Monoclinic In4NP2Sb from first principles

This crystal was derived from Ga4NP2Sb (Pm; itself made from GaP by substitution) by replacing Ga by In.

Structure relaxed by r2SCAN in the program VASP. Also run on that structure: the hybrid HSE06 (VASP). Relaxed separately: PBEsol (VASP) and the machine-learned potential PET-MAD-S 1.6.

Computing times, on virtual CPUs of a shared Intel Xeon server
Method | k-points | One run
r2SCAN (VASP) | 6×11×6 | 4.1 min on 8 CPUs
PBEsol (VASP) | 6×11×6 | 4 min on 4 CPUs
HSE06 (VASP) | 6×10×6 | 2.6 h on 16 CPUs
PET-MAD-S 1.6 | n/a | under 1 s on 1 CPU
One run is the wall time to compute the 8-atom cell from scratch, at fixed geometry with those k-points, plus any analysis of its bands, orbitals and charges, which differs between methods. HSE06 (VASP) takes its exact exchange from every second k-point along each axis.

The formation energy's elemental references include orthorhombic P. HSE06 tends to make a metal's bands too wide and its moments too large, so a GGA is often nearer to measurement. The density of states is a broadened average over interpolated bands, and can be 20% or more from the value at the Fermi level itself.

Monoclinic, Pm (No. 6), with a = 7.170 Å, b = 4.079 Å, c = 7.258 Å, β = 109.8°
N 1a (0.628, 0, 0.876)
P 1a (0.126, 0, 0.371), 1b (0.127, 1/2, 0.878)
In 1a (0.967, 0, 0.985), 1b (0.517, 1/2, 0.959), 1a (0.499, 0, 0.554), 1b (0.018, 1/2, 0.511)
Sb 1b (0.618, 1/2, 0.365)

Method | Formation energy (eV/atom) | Volume per atom (Å³) | Bulk modulus (GPa) | Density of states at E_F (states/eV per atom)
r2SCAN | −0.074 | 24.97 | n/a | 0.16
HSE06 | n/a | n/a | n/a | 0.09
PBEsol | 0.052 | 24.57 | n/a | 0.19
PET-MAD-S 1.6 | −0.084 | 24.83 | 66 | n/a

It has no band gap in r2SCAN. It has none in HSE06 either.

At 0 K, PET-MAD-S 1.6 finds no imaginary vibration in a supercell of 16 atoms.